Relaxed structures: K2MgCdAs2

In K2MgCdAs2, every K atom was replaced by Na, Rb or Cs. Each began in the structure of K2MgCdAs2, and the atoms and the lattice relaxed within its symmetry.

K2MgCdAs2 (P-4m2), relaxed in BEEF-vdW (VASP):
{"group": "P-4m2", "cell": {"a": 4.611, "c": 8.039}, "sites": [["As", "2g", 0, 0.5, 0.7995], ["Cd", "1b", 0.5, 0.5, 0], ["K", "2g", 0, 0.5, 0.3535], ["Mg", "1a", 0, 0, 0]]}

K2MgCdAs2 (P-4m2), relaxed in PBEsol+D3(BJ) (SIESTA):
{"group": "P-4m2", "cell": {"a": 4.427, "c": 7.652}, "sites": [["As", "2g", 0, 0.5, 0.7906], ["Cd", "1b", 0.5, 0.5, 0], ["K", "2g", 0, 0.5, 0.356], ["Mg", "1a", 0, 0, 0]]}

Na2MgCdAs2 (P-4m2), relaxed in PBEsol (Quantum ESPRESSO):
{"group": "P-4m2", "cell": {"a": 4.358, "c": 7.225}, "sites": [["As", "2g", 0, 0.5, 0.7729], ["Cd", "1b", 0.5, 0.5, 0], ["Mg", "1a", 0, 0, 0], ["Na", "2g", 0, 0.5, 0.3603]]}

Na2MgCdAs2 (P-4m2), relaxed in BEEF-vdW (VASP):
{"group": "P-4m2", "cell": {"a": 4.424, "c": 7.325}, "sites": [["As", "2g", 0, 0.5, 0.7696], ["Cd", "1b", 0.5, 0.5, 0], ["Mg", "1a", 0, 0, 0], ["Na", "2g", 0, 0.5, 0.3575]]}

Na2MgCdAs2 (P-4m2), relaxed in PBEsol+D3(BJ) (SIESTA):
{"group": "P-4m2", "cell": {"a": 4.284, "c": 7.09}, "sites": [["As", "2g", 0, 0.5, 0.765], ["Cd", "1b", 0.5, 0.5, 0], ["Mg", "1a", 0, 0, 0], ["Na", "2g", 0, 0.5, 0.3574]]}

Rb2MgCdAs2 (P-4m2), relaxed in BEEF-vdW (VASP):
{"group": "P-4m2", "cell": {"a": 4.674, "c": 8.428}, "sites": [["As", "2g", 0, 0.5, 0.812], ["Cd", "1b", 0.5, 0.5, 0], ["Mg", "1a", 0, 0, 0], ["Rb", "2g", 0, 0.5, 0.3513]]}

Rb2MgCdAs2 (P-4m2), relaxed in PBEsol+D3(BJ) (SIESTA):
{"group": "P-4m2", "cell": {"a": 4.487, "c": 7.958}, "sites": [["As", "2g", 0, 0.5, 0.802], ["Cd", "1b", 0.5, 0.5, 0], ["Mg", "1a", 0, 0, 0], ["Rb", "2g", 0, 0.5, 0.3582]]}

Cs2MgCdAs2 (P-4m2), relaxed in BEEF-vdW (VASP):
{"group": "P-4m2", "cell": {"a": 4.707, "c": 9.053}, "sites": [["As", "2g", 0, 0.5, 0.8271], ["Cd", "1b", 0.5, 0.5, 0], ["Cs", "2g", 0, 0.5, 0.3451], ["Mg", "1a", 0, 0, 0]]}

Cs2MgCdAs2 (P-4m2), relaxed in PBEsol+D3(BJ) (SIESTA):
{"group": "P-4m2", "cell": {"a": 4.513, "c": 8.362}, "sites": [["As", "2g", 0, 0.5, 0.8135], ["Cd", "1b", 0.5, 0.5, 0], ["Cs", "2g", 0, 0.5, 0.3598], ["Mg", "1a", 0, 0, 0]]}

Rb2MgCdAs2 (P-4m2), held on the lattice of K2MgCdAs2, relaxed in r2SCAN (VASP):
{"group": "P-4m2", "cell": {"a": 4.544, "c": 7.875}, "sites": [["As", "2g", 0, 0.5, 0.8063], ["Cd", "1b", 0.5, 0.5, 0], ["Mg", "1a", 0, 0, 0], ["Rb", "2g", 0, 0.5, 0.3603]]}

Rb2MgCdAs2 (P-4m2), held on the lattice of K2MgCdAs2, relaxed in PBEsol (Quantum ESPRESSO):
{"group": "P-4m2", "cell": {"a": 4.503, "c": 7.843}, "sites": [["As", "2g", 0, 0.5, 0.8035], ["Cd", "1b", 0.5, 0.5, 0], ["Mg", "1a", 0, 0, 0], ["Rb", "2g", 0, 0.5, 0.3583]]}

Rb2MgCdAs2 (P-4m2), held on the lattice of K2MgCdAs2, relaxed in BEEF-vdW (VASP):
{"group": "P-4m2", "cell": {"a": 4.611, "c": 8.039}, "sites": [["As", "2g", 0, 0.5, 0.805], ["Cd", "1b", 0.5, 0.5, 0], ["Mg", "1a", 0, 0, 0], ["Rb", "2g", 0, 0.5, 0.358]]}

Rb2MgCdAs2 (P-4m2), held on the lattice of K2MgCdAs2, relaxed in PBEsol+D3(BJ) (SIESTA):
{"group": "P-4m2", "cell": {"a": 4.427, "c": 7.65}, "sites": [["As", "2g", 0, 0.5, 0.797], ["Cd", "1b", 0.5, 0.5, 0], ["Mg", "1a", 0, 0, 0], ["Rb", "2g", 0, 0.5, 0.3615]]}
